Monoclinic OsFe2NiB4 from first principles

OsFe2NiB4 was built from OsFe3B4 (Pm; itself made from FeB by substitution) by replacing 33.3% of the Fe by Ni in an ordered pattern.

Structure relaxed by PBE in the program VASP. Also run on that structure: MS2 (VASP). Relaxed separately: the machine-learned potential PET-OMat-S.

Computing times, on virtual CPUs of a shared server
Method | k-points | One run
PBE (VASP) | 10×13×7 | 3.5 min on 8 CPUs
MS2 (VASP) | 10×13×7 | 11 min on 16 CPUs
PET-OMat-S | n/a | 1 s on 1 CPU
One run is the wall time to compute the 8-atom cell from scratch, at fixed geometry with those k-points, plus any analysis of its bands, orbitals and charges, which differs between methods.

The density of states is a broadened average over interpolated bands, and can be 20% or more from the value at the Fermi level itself. Bulk OsFe2NiB4 was computed with parallel spins. At its relaxed geometry under PBE, one antiparallel start ends about 25 meV per magnetic atom higher, and no other order was tried.

The crystal is monoclinic (Pm). Its primitive cell in extended XYZ format, in Å:
8
Lattice="4.0631 0 0.0299 0 2.9614 0 0.0361 0 5.703" pbc="T T T"
B 3.588 1.481 0.166
B 0.532 0 5.474
B 1.534 0 2.731
B 2.484 1.481 3.137
Ni 1.563 1.481 0.888
Fe 2.571 0 4.691
Fe 0.529 1.481 3.946
Os 3.597 0 1.898

At 0 K, PET-OMat-S finds no imaginary vibration in a supercell of 32 atoms. Its PBE energy of mixing from OsFe3B4 and OsNi3B4 in the Pm structure is −13 meV/atom.

Property | Method and value
Formation energy (eV/atom) | PBE gives −0.256, PET-OMat-S gives −0.233
Spin moment per atom (μB) | PBE gives 0.29, MS2 gives 0.36
Volume per atom (Å³) | PBE gives 8.58, PET-OMat-S gives 8.57
Bulk modulus (GPa) | PET-OMat-S gives 255
Density of states within 0.4 eV of E_F (states/eV per atom) | PBE gives 0.59, MS2 gives 0.43

It has no band gap in PBE, and the states at the Fermi level are mainly Fe d.